Crystal record: TiTaMo2Si2 (Cm)

TiTaMo2Si2 was derived from HfTaMo2Si2 (Cm; itself made from Ta2Si by substitution) by replacing Hf by Ti.

Method
We optimised the atoms and lattice with plane-wave r2SCAN, keeping the symmetry. For comparison we relaxed it with PBEsol.

Computing times, on virtual CPUs of a shared Intel Xeon server
Method | k-points | One run
r2SCAN | 10×10×9 | 2 min on 2 CPUs
PBEsol | 10×10×9 | 3 min on 1 CPU
r2SCAN+rVV10 | 10×10×9 | 2.5 min on 1 CPU
HSE06 | 8×8×7 | 2.7 min on 4 CPUs
HISS | 8×8×7 | 3.1 min on 4 CPUs
One run is the wall time to compute the 6-atom cell from scratch, at fixed geometry with those k-points, plus any analysis of its bands, orbitals and charges, which differs between methods.

The plasma energy is the unscreened one, from the bands' slopes on the Fermi surface, which was sampled on a fine grid of its own, and not on the k-mesh. It is not the plasmon's energy, which is shifted by transitions between bands. Among metals that have been measured, Drude fits to optical data mostly come within 10% of such values for simple and noble metals. They are up to about 40% lower for transition metals and their compounds, and lower still for strongly correlated ones. The mean over directions is a root mean square. Spin-orbit coupling can matter with Ta: in tests on metals with 5d elements, it lowered the plasma energy by 5% typically and 17% at most. The resistivity is only the part that phonons cause in a perfect, ordered crystal, by the Boltzmann equation with harmonic phonons and no thermal expansion. In tests, half of 74 compounds measured 1.1 to 2 times r2SCAN's value, or 1.2 to 2.1 times PBEsol's, in part from their defects. A quarter measured more, carbides often several times as much, and a few about a third less than was computed. Spin-orbit coupling is left out, and can matter with Ta: in tests with Ta, W, Re, Ir and Pt, leaving it out put the resistivity 4 to 36% low. With a mean free path under about 3 nm a real metal's resistivity begins to saturate. That is left out, and may be why PBEsol puts titanium's and vanadium's about 25% high. Vanadium's is 60% high in r2SCAN, which makes its coupling too strong. The mean over directions is the inverse of the mean conductivity, and is near a polycrystal's value.

Structure
The crystal is monoclinic (Cm). Its primitive cell in fractional coordinates:
a, b, c = 4.928, 4.928, 6.016 Å; α, β, γ = 127.54°, 127.54°, 60.66°
Si 0.2474 0.7495 0.9923
Si 0.7495 0.2474 0.9923
Mo 0.6717 0.6717 0.8365
Mo 0.8262 0.8262 0.4893
Ti 0.1563 0.1563 0.4963
Ta 0.3489 0.3489 0.1932

Stability
At 0 K, r2SCAN finds no imaginary vibration in a supercell of 48 atoms.

Properties
Property | Method and value
Formation energy (eV/atom) | r2SCAN gives −0.526, PBEsol gives −0.547
Volume per atom (Å³) | r2SCAN gives 15.03, PBEsol gives 14.81
Resistivity from phonons at 300 K (mean over directions), in μΩ cm | r2SCAN gives 60.3, PBEsol gives 58.4
Drude plasma energy (mean over directions), in eV | r2SCAN gives 3.43, PBEsol gives 3.57

It has no band gap in r2SCAN, and the states at the Fermi level are mainly Mo d and Ti d. It has none in HSE06 or HISS either.